Co7Sn (Fm-3m)

This crystal was derived from Pd7Sn (Fm-3m) by replacing Pd by Co.

How was it computed?
We optimised the atoms and lattice with plane-wave r2SCAN in VASP, keeping the symmetry. We then ran optB88-vdW+SOC (VASP) on the result. For comparison we relaxed it with PBEsol (VASP).

Computing times, on virtual CPUs of a shared AMD EPYC server
Method | k-points | One run
r2SCAN (VASP) | 8×8×8 | not given
r2SCAN (GPAW) | 8×8×8 | 2.5 min on 8 CPUs
PBEsol (VASP) | 8×8×8 | not given
optB88-vdW+SOC (VASP) | 8×8×8 | not given
SCAN (VASP) | 8×8×8 | not given
OFR2 (VASP) | 8×8×8 | not given
RPA@PBEsol (VASP) | n/a | not given
PBEsol+DMFT (w2dynamics) | 14×14×14 | not given
One run is the wall time to compute the 8-atom cell from scratch, at fixed geometry with those k-points, plus any analysis of its bands, orbitals and charges, which differs between methods. The RPA's time for a cell covers about twenty starts of its program, on the primitive cell and several k-meshes, which count as one run. DMFT's k-points and times are for primitive cells, which can have fewer atoms, and one run covers its bands and all the iterations of its loop.

r2SCAN tends to overstate a metal's moments. The density of states is a broadened average over interpolated bands, and can be 20% or more from the value at the Fermi level itself. Bulk Co7Sn was computed with parallel spins. At its relaxed geometry under PBEsol, the lower of two antiparallel starts ends about 60 meV per magnetic atom higher, and no other order was tried.

Where are the atoms?
The crystal is cubic (Fm-3m). Its primitive cell in POSCAR format:
Co7Sn
1.0
0 3.6426 3.6426
3.6426 0 3.6426
3.6426 3.6426 0
Co Sn
7 1
Direct
0 0 0
0.5 0 0
0.5 0 0.5
0 0.5 0.5
0 0.5 0
0.5 0.5 0
0 0 0.5
0.5 0.5 0.5

What is known of its stability?
At 0 K, the machine-learned potential MACE-MPA-0 finds no imaginary vibration in a supercell of 64 atoms. In r2SCAN it is unstable against its elements. The RPA's numerical error is about 5 meV per atom in a crystal with a clear gap and 15 in one without (40 in a magnetic metal), or at times three times that, so it doesn't resolve smaller differences. Its formation energies count from magnetic elements whose own energies can be 0.1 to 0.2 eV per atom off. In RPA@PBEsol (VASP), at the r2SCAN geometry and so with some strain energy, this crystal's formation energy from the elements is 0.096 eV/atom.

What does the calculation predict?
Property | r2SCAN | PBEsol | optB88-vdW+SOC
Formation energy (eV/atom) | 0.124 | 0.119 | n/a
Spin moment per atom (μB) | 1.47 | 1.22 | 1.23
Volume per atom (Å³) | 12.08 | 11.45 | n/a
Density of states at E_F (states/eV per atom) | 0.65 | 1.31 | 1.38

It has no band gap in r2SCAN, and the states at the Fermi level are mainly Co d. The hybrid HSE06 in the program VASP has no result, as it failed a test of convergence. The hybrid MN12-SX in the program VASP has no result, as it failed a test of convergence. Dynamical mean-field theory (PBEsol+DMFT in w2dynamics; U = 7.3 eV and J = 0.88 eV on Co d) describes the paramagnet at 600 K. Such results depend on U and J. The paramagnet is a metal whose quasiparticles are damped, so its mass enhancement is rough. It has a mass enhancement of 2.5 and unscreened d moments of up to 1.1 μB.